Relaxed structures: K2TiN2

Biaxial strain was applied to K2TiN2 in the (0001) plane. Positive strain is tensile. Indices refer to the conventional cell of the ordered crystal (P-3m1). The atoms and the rest of the lattice relaxed, so that the only stress is the imposed one.

K2TiN2 (P-3m1), unstable to distortion according to a learned potential, relaxed in r2SCAN+rVV10 (our DFT code):
{"group": "P-3m1", "cell": {"a": 3.162, "c": 10.48}, "sites": [["K", "2d", "1/3", "2/3", 0.2767], ["N", "2d", "1/3", "2/3", 0.8987], ["Ti", "1a", 0, 0, 0]]}

K2TiN2 (P-3m1), unstable to distortion according to a learned potential, relaxed in rev-vdW-DF2 (CP2K):
{"group": "P-3m1", "cell": {"a": 3.189, "c": 10.306}, "sites": [["K", "2d", "1/3", "2/3", 0.2823], ["N", "2d", "1/3", "2/3", 0.8971], ["Ti", "1a", 0, 0, 0]]}

K2TiN2 (P-3m1), -2.4% biaxial strain in the (0001) plane, relaxed in r2SCAN (our DFT code):
{"group": "P-3m1", "cell": {"a": 3.099, "c": 10.639}, "sites": [["K", "2d", "1/3", "2/3", 0.2753], ["N", "2d", "1/3", "2/3", 0.8982], ["Ti", "1a", 0, 0, 0]]}

K2TiN2 (P-3m1), -2.4% biaxial strain in the (0001) plane, relaxed in PBEsol (our DFT code):
{"group": "P-3m1", "cell": {"a": 3.081, "c": 10.454}, "sites": [["K", "2d", "1/3", "2/3", 0.2775], ["N", "2d", "1/3", "2/3", 0.8967], ["Ti", "1a", 0, 0, 0]]}

K2TiN2 (P-3m1), -2.4% biaxial strain in the (0001) plane, relaxed in r2SCAN+rVV10 (our DFT code):
{"group": "P-3m1", "cell": {"a": 3.086, "c": 10.535}, "sites": [["K", "2d", "1/3", "2/3", 0.278], ["N", "2d", "1/3", "2/3", 0.8971], ["Ti", "1a", 0, 0, 0]]}

K2TiN2 (P-3m1), -2.4% biaxial strain in the (0001) plane, relaxed in HSE06 (our DFT code):
{"group": "P-3m1", "cell": {"a": 3.096, "c": 10.651}, "sites": [["K", "2d", "1/3", "2/3", 0.273], ["N", "2d", "1/3", "2/3", 0.8993], ["Ti", "1a", 0, 0, 0]]}

K2TiN2 (P-3m1), -2.4% biaxial strain in the (0001) plane, relaxed in rev-vdW-DF2 (CP2K):
{"group": "P-3m1", "cell": {"a": 3.113, "c": 10.351}, "sites": [["K", "2d", "1/3", "2/3", 0.2837], ["N", "2d", "1/3", "2/3", 0.8953], ["Ti", "1a", 0, 0, 0]]}

K2TiN2 (P-3m1), -1.2% biaxial strain in the (0001) plane, relaxed in r2SCAN (our DFT code):
{"group": "P-3m1", "cell": {"a": 3.137, "c": 10.613}, "sites": [["K", "2d", "1/3", "2/3", 0.2746], ["N", "2d", "1/3", "2/3", 0.8991], ["Ti", "1a", 0, 0, 0]]}

K2TiN2 (P-3m1), -1.2% biaxial strain in the (0001) plane, relaxed in PBEsol (our DFT code):
{"group": "P-3m1", "cell": {"a": 3.118, "c": 10.424}, "sites": [["K", "2d", "1/3", "2/3", 0.2769], ["N", "2d", "1/3", "2/3", 0.8976], ["Ti", "1a", 0, 0, 0]]}

K2TiN2 (P-3m1), -1.2% biaxial strain in the (0001) plane, relaxed in r2SCAN+rVV10 (our DFT code):
{"group": "P-3m1", "cell": {"a": 3.124, "c": 10.508}, "sites": [["K", "2d", "1/3", "2/3", 0.2773], ["N", "2d", "1/3", "2/3", 0.8979], ["Ti", "1a", 0, 0, 0]]}

K2TiN2 (P-3m1), -1.2% biaxial strain in the (0001) plane, relaxed in HSE06 (our DFT code):
{"group": "P-3m1", "cell": {"a": 3.134, "c": 10.618}, "sites": [["K", "2d", "1/3", "2/3", 0.2725], ["N", "2d", "1/3", "2/3", 0.9001], ["Ti", "1a", 0, 0, 0]]}

K2TiN2 (P-3m1), -1.2% biaxial strain in the (0001) plane, relaxed in rev-vdW-DF2 (CP2K):
{"group": "P-3m1", "cell": {"a": 3.151, "c": 10.329}, "sites": [["K", "2d", "1/3", "2/3", 0.283], ["N", "2d", "1/3", "2/3", 0.8963], ["Ti", "1a", 0, 0, 0]]}

K2TiN2 (P-3m1), +1.2% biaxial strain in the (0001) plane, relaxed in r2SCAN (our DFT code):
{"group": "P-3m1", "cell": {"a": 3.213, "c": 10.565}, "sites": [["K", "2d", "1/3", "2/3", 0.2731], ["N", "2d", "1/3", "2/3", 0.9007], ["Ti", "1a", 0, 0, 0]]}

K2TiN2 (P-3m1), +1.2% biaxial strain in the (0001) plane, relaxed in PBEsol (our DFT code):
{"group": "P-3m1", "cell": {"a": 3.194, "c": 10.373}, "sites": [["K", "2d", "1/3", "2/3", 0.2755], ["N", "2d", "1/3", "2/3", 0.8993], ["Ti", "1a", 0, 0, 0]]}

K2TiN2 (P-3m1), +1.2% biaxial strain in the (0001) plane, relaxed in r2SCAN+rVV10 (our DFT code):
{"group": "P-3m1", "cell": {"a": 3.2, "c": 10.455}, "sites": [["K", "2d", "1/3", "2/3", 0.276], ["N", "2d", "1/3", "2/3", 0.8995], ["Ti", "1a", 0, 0, 0]]}

K2TiN2 (P-3m1), +1.2% biaxial strain in the (0001) plane, relaxed in HSE06 (our DFT code):
{"group": "P-3m1", "cell": {"a": 3.21, "c": 10.577}, "sites": [["K", "2d", "1/3", "2/3", 0.2712], ["N", "2d", "1/3", "2/3", 0.9015], ["Ti", "1a", 0, 0, 0]]}

K2TiN2 (P-3m1), +1.2% biaxial strain in the (0001) plane, relaxed in rev-vdW-DF2 (CP2K):
{"group": "P-3m1", "cell": {"a": 3.228, "c": 10.283}, "sites": [["K", "2d", "1/3", "2/3", 0.2816], ["N", "2d", "1/3", "2/3", 0.898], ["Ti", "1a", 0, 0, 0]]}

K2TiN2 (P-3m1), +2.4% biaxial strain in the (0001) plane, relaxed in r2SCAN (our DFT code):
{"group": "P-3m1", "cell": {"a": 3.251, "c": 10.545}, "sites": [["K", "2d", "1/3", "2/3", 0.2723], ["N", "2d", "1/3", "2/3", 0.9014], ["Ti", "1a", 0, 0, 0]]}

K2TiN2 (P-3m1), +2.4% biaxial strain in the (0001) plane, relaxed in PBEsol (our DFT code):
{"group": "P-3m1", "cell": {"a": 3.232, "c": 10.35}, "sites": [["K", "2d", "1/3", "2/3", 0.2747], ["N", "2d", "1/3", "2/3", 0.9001], ["Ti", "1a", 0, 0, 0]]}

K2TiN2 (P-3m1), +2.4% biaxial strain in the (0001) plane, relaxed in r2SCAN+rVV10 (our DFT code):
{"group": "P-3m1", "cell": {"a": 3.238, "c": 10.432}, "sites": [["K", "2d", "1/3", "2/3", 0.2752], ["N", "2d", "1/3", "2/3", 0.9002], ["Ti", "1a", 0, 0, 0]]}

K2TiN2 (P-3m1), +2.4% biaxial strain in the (0001) plane, relaxed in HSE06 (our DFT code):
{"group": "P-3m1", "cell": {"a": 3.248, "c": 10.561}, "sites": [["K", "2d", "1/3", "2/3", 0.2704], ["N", "2d", "1/3", "2/3", 0.9022], ["Ti", "1a", 0, 0, 0]]}

K2TiN2 (P-3m1), +2.4% biaxial strain in the (0001) plane, relaxed in rev-vdW-DF2 (CP2K):
{"group": "P-3m1", "cell": {"a": 3.266, "c": 10.26}, "sites": [["K", "2d", "1/3", "2/3", 0.2808], ["N", "2d", "1/3", "2/3", 0.8988], ["Ti", "1a", 0, 0, 0]]}

K2TiN2 (P-3m1), +2.4% biaxial strain in the (0001) plane, other dimensions held, relaxed in r2SCAN (our DFT code):
{"group": "P-3m1", "cell": {"a": 3.251, "c": 10.588}, "sites": [["K", "2d", "1/3", "2/3", 0.2712], ["N", "2d", "1/3", "2/3", 0.9018], ["Ti", "1a", 0, 0, 0]]}

K2TiN2 (P-3m1), +2.4% biaxial strain in the (0001) plane, other dimensions held, relaxed in PBEsol (our DFT code):
{"group": "P-3m1", "cell": {"a": 3.232, "c": 10.397}, "sites": [["K", "2d", "1/3", "2/3", 0.2736], ["N", "2d", "1/3", "2/3", 0.9005], ["Ti", "1a", 0, 0, 0]]}

K2TiN2 (P-3m1), +2.4% biaxial strain in the (0001) plane, other dimensions held, relaxed in r2SCAN+rVV10 (our DFT code):
{"group": "P-3m1", "cell": {"a": 3.238, "c": 10.481}, "sites": [["K", "2d", "1/3", "2/3", 0.274], ["N", "2d", "1/3", "2/3", 0.9007], ["Ti", "1a", 0, 0, 0]]}

K2TiN2 (P-3m1), +2.4% biaxial strain in the (0001) plane, other dimensions held, relaxed in HSE06 (our DFT code):
{"group": "P-3m1", "cell": {"a": 3.248, "c": 10.594}, "sites": [["K", "2d", "1/3", "2/3", 0.2695], ["N", "2d", "1/3", "2/3", 0.9025], ["Ti", "1a", 0, 0, 0]]}

K2TiN2 (P-3m1), +2.4% biaxial strain in the (0001) plane, other dimensions held, relaxed in rev-vdW-DF2 (CP2K):
{"group": "P-3m1", "cell": {"a": 3.266, "c": 10.306}, "sites": [["K", "2d", "1/3", "2/3", 0.2797], ["N", "2d", "1/3", "2/3", 0.8992], ["Ti", "1a", 0, 0, 0]]}
